Computed properties of HgPNI2 (Amm2)

This crystal was built from HgPNCl2 (Amm2; itself made from CdN2Cl2 by substitution) by replacing Cl by I.

Method
We optimised the atoms and lattice with plane-wave rev-vdW-DF2 in Quantum ESPRESSO, keeping the symmetry. We then ran G0W0@LDA (ABINIT) and SCAN (VASP) on the result.

Computing times, on virtual CPUs of a shared server
Method | k-points | One run
rev-vdW-DF2 (Quantum ESPRESSO) | 7×5×5 | 3.6 min on 4 CPUs
SCAN (VASP) | 7×5×5 | not given
PBE0@PBE (GPAW) | 4×3×3 | not given
G0W0@LDA (ABINIT) | 3×2×2 | not given
One run is the wall time to compute the 5-atom cell from scratch, at fixed geometry with those k-points, plus any analysis of its bands, orbitals and charges, which differs between methods.

A machine-learned potential finds that this structure, once disturbed, distorts and gains at least 62 meV per atom. The G0W0@LDA k-mesh misses a band edge, which was reached by a step of 0.50 eV along the rev-vdW-DF2 bands. Spin-orbit coupling is left out of the properties listed below, though the crystal holds Hg and I. The formation energy's elemental references include the I2 molecule and orthorhombic P.

Structure
The crystal is orthorhombic (Amm2). Its primitive cell in fractional coordinates:
a, b, c = 4.002, 6.586, 6.586 Å; α, β, γ = 114.8°, 90°, 90°
N 0 0.7912 0.7912
P 0 0.58 0.58
I 0.5 0.092 0.4378
I 0.5 0.4378 0.092
Hg 0 0.099 0.099

Stability
At 0 K, local-orbital LDA in the program CP2K finds it unstable, with imaginary vibration at the zone centre (down to 52i cm⁻¹). In rev-vdW-DF2 it is unstable against its elements.

Properties
Property | Method and value
Band gap (eV) | rev-vdW-DF2 gives 0.99, G0W0@LDA gives 2.03, SCAN gives 1.19
Formation energy (eV/atom) | rev-vdW-DF2 gives 0.026
Volume per atom (Å³) | rev-vdW-DF2 gives 31.51
Harmonic-mean electron mass (m_e) | SCAN gives 0.797

In rev-vdW-DF2 the gap is indirect; the valence edge is mainly I p; the conduction edge is mainly Hg s and I p. LDA in the program VASP disagrees on the volume per atom, giving 28.77 Å³. The hybrid PBE0@PBE in the program GPAW disagrees on the band gap, giving 2.65 eV.